Relaxed structures: Mg6CuGa2

In Mg6CuGa2, every Cu atom was replaced by Ni, Zn or Ag. Each began in the structure of Mg6CuGa2, and the atoms and the lattice relaxed within its symmetry.

Mg6CuGa2 (P-62m), relaxed in r2SCAN (our DFT code):
{"group": "P-62m", "cell": {"a": 7.737, "c": 3.286}, "sites": [["Cu", "1a", 0, 0, 0], ["Ga", "2d", "1/3", "2/3", 0.5], ["Mg", "3f", 0, 0.6186, 0], ["Mg", "3g", 0, 0.2663, 0.5]]}

Mg6CuGa2 (P-62m), relaxed in PBEsol (our DFT code):
{"group": "P-62m", "cell": {"a": 7.727, "c": 3.281}, "sites": [["Cu", "1a", 0, 0, 0], ["Ga", "2d", "1/3", "2/3", 0.5], ["Mg", "3f", 0, 0.6193, 0], ["Mg", "3g", 0, 0.2665, 0.5]]}

Mg6CuGa2 (P-62m), relaxed in MS1 (VASP):
{"group": "P-62m", "cell": {"a": 7.787, "c": 3.3}, "sites": [["Cu", "1a", 0, 0, 0], ["Ga", "2d", "1/3", "2/3", 0.5], ["Mg", "3f", 0, 0.6171, 0], ["Mg", "3g", 0, 0.2648, 0.5]]}

Mg6CuGa2 (P-62m), relaxed in HISS (our DFT code):
{"group": "P-62m", "cell": {"a": 7.795, "c": 3.297}, "sites": [["Cu", "1a", 0, 0, 0], ["Ga", "2d", "1/3", "2/3", 0.5], ["Mg", "3f", 0, 0.619, 0], ["Mg", "3g", 0, 0.2682, 0.5]]}

Mg6CuGa2 (P-62m), relaxed in HSE06 (our DFT code):
{"group": "P-62m", "cell": {"a": 7.799, "c": 3.303}, "sites": [["Cu", "1a", 0, 0, 0], ["Ga", "2d", "1/3", "2/3", 0.5], ["Mg", "3f", 0, 0.6195, 0], ["Mg", "3g", 0, 0.2679, 0.5]]}

Mg6CuGa2 (P-62m), relaxed in LDA (CP2K):
{"group": "P-62m", "cell": {"a": 7.683, "c": 3.295}, "sites": [["Cu", "1a", 0, 0, 0], ["Ga", "2d", "1/3", "2/3", 0.5], ["Mg", "3f", 0, 0.6191, 0], ["Mg", "3g", 0, 0.265, 0.5]]}

Mg6NiGa2 (P-62m), relaxed in PBEsol (our DFT code):
{"group": "P-62m", "cell": {"a": 7.686, "c": 3.26}, "sites": [["Ga", "2d", "1/3", "2/3", 0.5], ["Mg", "3f", 0, 0.6219, 0], ["Mg", "3g", 0, 0.2584, 0.5], ["Ni", "1a", 0, 0, 0]]}

Mg6NiGa2 (P-62m), relaxed in MS1 (VASP):
{"group": "P-62m", "cell": {"a": 7.719, "c": 3.287}, "sites": [["Ga", "2d", "1/3", "2/3", 0.5], ["Mg", "3f", 0, 0.6195, 0], ["Mg", "3g", 0, 0.2567, 0.5], ["Ni", "1a", 0, 0, 0]]}

Mg6NiGa2 (P-62m), relaxed in HSE06 (our DFT code):
{"group": "P-62m", "cell": {"a": 7.745, "c": 3.278}, "sites": [["Ga", "2d", "1/3", "2/3", 0.5], ["Mg", "3f", 0, 0.6213, 0], ["Mg", "3g", 0, 0.2559, 0.5], ["Ni", "1a", 0, 0, 0]]}

Mg6NiGa2 (P-62m), relaxed in LDA (CP2K):
{"group": "P-62m", "cell": {"a": 7.641, "c": 3.271}, "sites": [["Ga", "2d", "1/3", "2/3", 0.5], ["Mg", "3f", 0, 0.6202, 0], ["Mg", "3g", 0, 0.2554, 0.5], ["Ni", "1a", 0, 0, 0]]}

Mg6ZnGa2 (P-62m), relaxed in PBEsol (our DFT code):
{"group": "P-62m", "cell": {"a": 7.818, "c": 3.294}, "sites": [["Ga", "2d", "1/3", "2/3", 0.5], ["Mg", "3f", 0, 0.6217, 0], ["Mg", "3g", 0, 0.2787, 0.5], ["Zn", "1a", 0, 0, 0]]}

Mg6ZnGa2 (P-62m), relaxed in MS1 (VASP):
{"group": "P-62m", "cell": {"a": 7.887, "c": 3.306}, "sites": [["Ga", "2d", "1/3", "2/3", 0.5], ["Mg", "3f", 0, 0.6202, 0], ["Mg", "3g", 0, 0.278, 0.5], ["Zn", "1a", 0, 0, 0]]}

Mg6ZnGa2 (P-62m), relaxed in HSE06 (our DFT code):
{"group": "P-62m", "cell": {"a": 7.893, "c": 3.314}, "sites": [["Ga", "2d", "1/3", "2/3", 0.5], ["Mg", "3f", 0, 0.623, 0], ["Mg", "3g", 0, 0.2812, 0.5], ["Zn", "1a", 0, 0, 0]]}

Mg6ZnGa2 (P-62m), relaxed in LDA (CP2K):
{"group": "P-62m", "cell": {"a": 7.767, "c": 3.315}, "sites": [["Ga", "2d", "1/3", "2/3", 0.5], ["Mg", "3f", 0, 0.6207, 0], ["Mg", "3g", 0, 0.2773, 0.5], ["Zn", "1a", 0, 0, 0]]}

Mg6AgGa2 (P-62m), relaxed in r2SCAN (our DFT code):
{"group": "P-62m", "cell": {"a": 7.858, "c": 3.308}, "sites": [["Ag", "1a", 0, 0, 0], ["Ga", "2d", "1/3", "2/3", 0.5], ["Mg", "3f", 0, 0.6202, 0], ["Mg", "3g", 0, 0.2817, 0.5]]}

Mg6AgGa2 (P-62m), relaxed in PBEsol (our DFT code):
{"group": "P-62m", "cell": {"a": 7.843, "c": 3.301}, "sites": [["Ag", "1a", 0, 0, 0], ["Ga", "2d", "1/3", "2/3", 0.5], ["Mg", "3f", 0, 0.6209, 0], ["Mg", "3g", 0, 0.2813, 0.5]]}

Mg6AgGa2 (P-62m), relaxed in MS1 (VASP):
{"group": "P-62m", "cell": {"a": 7.895, "c": 3.32}, "sites": [["Ag", "1a", 0, 0, 0], ["Ga", "2d", "1/3", "2/3", 0.5], ["Mg", "3f", 0, 0.6195, 0], ["Mg", "3g", 0, 0.2795, 0.5]]}

Mg6AgGa2 (P-62m), relaxed in HISS (our DFT code):
{"group": "P-62m", "cell": {"a": 7.907, "c": 3.323}, "sites": [["Ag", "1a", 0, 0, 0], ["Ga", "2d", "1/3", "2/3", 0.5], ["Mg", "3f", 0, 0.6208, 0], ["Mg", "3g", 0, 0.2829, 0.5]]}

Mg6AgGa2 (P-62m), relaxed in HSE06 (our DFT code):
{"group": "P-62m", "cell": {"a": 7.91, "c": 3.326}, "sites": [["Ag", "1a", 0, 0, 0], ["Ga", "2d", "1/3", "2/3", 0.5], ["Mg", "3f", 0, 0.6212, 0], ["Mg", "3g", 0, 0.2824, 0.5]]}

Mg6AgGa2 (P-62m), relaxed in LDA (CP2K):
{"group": "P-62m", "cell": {"a": 7.796, "c": 3.309}, "sites": [["Ag", "1a", 0, 0, 0], ["Ga", "2d", "1/3", "2/3", 0.5], ["Mg", "3f", 0, 0.6207, 0], ["Mg", "3g", 0, 0.2805, 0.5]]}

Mg6AgGa2 (P-62m), held on the lattice of Mg6CuGa2, relaxed in r2SCAN (our DFT code):
{"group": "P-62m", "cell": {"a": 7.737, "c": 3.286}, "sites": [["Ag", "1a", 0, 0, 0], ["Ga", "2d", "1/3", "2/3", 0.5], ["Mg", "3f", 0, 0.6198, 0], ["Mg", "3g", 0, 0.2818, 0.5]]}

Mg6AgGa2 (P-62m), held on the lattice of Mg6CuGa2, relaxed in PBEsol (our DFT code):
{"group": "P-62m", "cell": {"a": 7.727, "c": 3.281}, "sites": [["Ag", "1a", 0, 0, 0], ["Ga", "2d", "1/3", "2/3", 0.5], ["Mg", "3f", 0, 0.6206, 0], ["Mg", "3g", 0, 0.2817, 0.5]]}

Mg6AgGa2 (P-62m), held on the lattice of Mg6CuGa2, relaxed in MS1 (VASP):
{"group": "P-62m", "cell": {"a": 7.787, "c": 3.3}, "sites": [["Ag", "1a", 0, 0, 0], ["Ga", "2d", "1/3", "2/3", 0.5], ["Mg", "3f", 0, 0.6195, 0], ["Mg", "3g", 0, 0.2801, 0.5]]}

Mg6AgGa2 (P-62m), held on the lattice of Mg6CuGa2, relaxed in HSE06 (our DFT code):
{"group": "P-62m", "cell": {"a": 7.8, "c": 3.302}, "sites": [["Ag", "1a", 0, 0, 0], ["Ga", "2d", "1/3", "2/3", 0.5], ["Mg", "3f", 0, 0.6209, 0], ["Mg", "3g", 0, 0.2826, 0.5]]}

Mg6AgGa2 (P-62m), held on the lattice of Mg6CuGa2, relaxed in LDA (CP2K):
{"group": "P-62m", "cell": {"a": 7.679, "c": 3.297}, "sites": [["Ag", "1a", 0, 0, 0], ["Ga", "2d", "1/3", "2/3", 0.5], ["Mg", "3f", 0, 0.6204, 0], ["Mg", "3g", 0, 0.2806, 0.5]]}
